Relaxed structures: ZrRuSi

One point defect at a time was put into ZrRuSi: Si vacancy (next to 3 Ru and 6 Zr); Zr vacancy (9-fold site). The perfect cell has 36 atoms. Its lattice was held, and the atoms relaxed.

A neutral Si vacancy (next to 3 Ru and 6 Zr) in ZrRuSi (Cc), 36-atom cell, relaxed in r2SCAN:
35
Lattice="-3.6969 5.765 -3.344 -3.6969 -5.765 -3.344 -7.3938 0 6.6881" pbc="T T T"
Ru -7.489 -1.41 -4.679
Ru -7.209 1.41 -4.697
Si -9.277 0.282 -3.944
Si -5.522 -0.159 -3.732
Zr -5.528 2.346 -2.512
Zr -5.539 -2.552 -2.39
Ru -11.172 -0.092 -2.286
Ru -7.516 0.01 -2.248
Ru -3.536 -0.037 -2.219
Ru -7.603 -4.34 -1.36
Ru -7.208 4.334 -1.431
Si -3.639 -1.954 -0.563
Si -7.509 -1.879 -0.582
Si -7.454 1.918 -0.565
Si -11.068 -1.98 -0.539
Si -3.72 1.911 -0.519
Zr -5.566 -0.023 -0.105
Zr -1.809 0.018 0.006
Zr -9.414 0.085 -0.041
Zr -12.829 0.03 0.094
Zr -5.589 3.456 0.745
Zr -9.17 -3.504 0.834
Zr -9.317 3.231 0.937
Zr -5.689 -3.183 0.985
Ru -7.601 -1.369 1.876
Ru -10.972 -1.401 1.981
Ru -7.201 1.447 1.971
Ru -11.227 1.437 2.069
Si -5.563 -0.295 2.655
Si -9.205 0.216 2.73
Si -10.975 -3.838 2.827
Si -11.065 3.866 2.858
Zr -9.095 -2.356 4.112
Zr -9.216 2.47 4.302
Ru -7.338 -0.023 4.429

A neutral Si vacancy (next to 3 Ru and 6 Zr) in ZrRuSi (Cc), 36-atom cell, relaxed in PBEsol:
35
Lattice="-3.6758 5.7289 -3.3233 -3.6758 -5.7289 -3.3233 -7.3517 0 6.6467" pbc="T T T"
Ru -7.497 -1.402 -4.662
Ru -7.182 1.403 -4.676
Si -9.215 0.269 -3.917
Si -5.5 -0.209 -3.827
Zr -5.506 2.296 -2.518
Zr -5.511 -2.52 -2.387
Ru -11.069 -0.078 -2.259
Ru -7.415 0.01 -2.243
Ru -3.595 -0.027 -2.213
Ru -7.169 4.307 -1.409
Ru -7.552 -4.311 -1.348
Si -7.447 -1.873 -0.57
Si -7.393 1.911 -0.556
Si -10.996 -1.962 -0.529
Si -3.635 -1.944 -0.549
Si -3.714 1.908 -0.522
Zr -5.533 -0.024 -0.052
Zr -12.747 0.041 0.037
Zr -1.821 0.025 -0.009
Zr -9.321 0.078 -0.029
Zr -9.112 -3.47 0.843
Zr -5.55 3.441 0.757
Zr -9.263 3.2 0.934
Zr -5.653 -3.196 0.985
Ru -7.551 -1.363 1.883
Ru -10.867 -1.395 1.965
Ru -11.158 1.431 2.041
Ru -7.155 1.432 1.965
Si -5.519 -0.28 2.689
Si -9.157 0.221 2.748
Si -10.925 -3.814 2.804
Si -11.017 3.851 2.838
Zr -9.068 -2.337 4.096
Zr -9.173 2.484 4.281
Ru -7.304 -0.02 4.405

A neutral Zr vacancy (9-fold site) in ZrRuSi (Cc), 36-atom cell, relaxed in r2SCAN:
35
Lattice="-3.6969 5.765 -3.344 -3.6969 -5.765 -3.344 -7.3938 0 6.6881" pbc="T T T"
Ru -7.501 -1.421 -4.724
Ru -7.307 1.423 -4.726
Si -9.247 0.135 -3.911
Si -5.607 -0.104 -3.795
Zr -5.581 2.341 -2.498
Zr -5.581 -2.443 -2.442
Ru -3.558 0.003 -2.271
Ru -11.007 -0.009 -2.235
Ru -7.481 -0.004 -2.247
Ru -7.499 -4.327 -1.365
Ru -7.277 4.332 -1.375
Si -3.666 -1.934 -0.584
Si -3.702 1.93 -0.572
Si -10.97 -1.791 -0.482
Si -7.511 -1.781 -0.504
Si -11.015 1.778 -0.483
Si -7.472 1.771 -0.505
Zr -12.985 -0.023 0.035
Zr -5.499 -0.016 0.049
Zr -1.852 0.019 0.011
Zr -5.566 3.392 0.782
Zr -9.209 -3.404 0.873
Zr -5.573 -3.277 0.877
Zr -9.212 3.218 0.962
Ru -11.1 -1.417 2.005
Ru -7.393 -1.436 2.019
Ru -11.302 1.424 1.994
Ru -7.161 1.431 2.016
Si -9.235 0.199 2.362
Si -11.083 -3.827 2.802
Si -11.13 3.825 2.791
Si -5.485 -0.146 2.932
Zr -9.218 -2.284 4.07
Zr -9.215 2.388 4.17
Ru -7.52 0 4.434

A neutral Zr vacancy (9-fold site) in ZrRuSi (Cc), 36-atom cell, relaxed in PBEsol:
35
Lattice="-3.6758 5.7289 -3.3233 -3.6758 -5.7289 -3.3233 -7.3517 0 6.6467" pbc="T T T"
Ru -7.455 -1.412 -4.693
Ru -7.255 1.413 -4.696
Si -9.198 0.15 -3.901
Si -5.568 -0.109 -3.761
Zr -5.554 2.327 -2.478
Zr -5.554 -2.436 -2.42
Ru -3.53 0.004 -2.26
Ru -10.947 -0.008 -2.223
Ru -7.447 -0.005 -2.232
Ru -7.47 -4.297 -1.359
Ru -7.239 4.302 -1.367
Si -3.644 -1.921 -0.581
Si -3.682 1.916 -0.569
Si -10.884 -1.771 -0.471
Si -7.492 -1.765 -0.498
Si -10.934 1.759 -0.471
Si -7.45 1.751 -0.496
Zr -12.907 -0.027 0.04
Zr -5.472 -0.018 0.031
Zr -1.84 0.018 0.007
Zr -5.539 3.37 0.766
Zr -9.153 -3.4 0.875
Zr -5.544 -3.249 0.869
Zr -9.155 3.217 0.964
Ru -11.03 -1.408 1.995
Ru -7.359 -1.431 2.007
Ru -11.239 1.417 1.985
Ru -7.119 1.429 2.004
Si -9.18 0.202 2.335
Si -11.017 -3.804 2.79
Si -11.066 3.801 2.779
Si -5.459 -0.151 2.896
Zr -9.162 -2.271 4.048
Zr -9.158 2.376 4.146
Ru -7.472 0.001 4.403
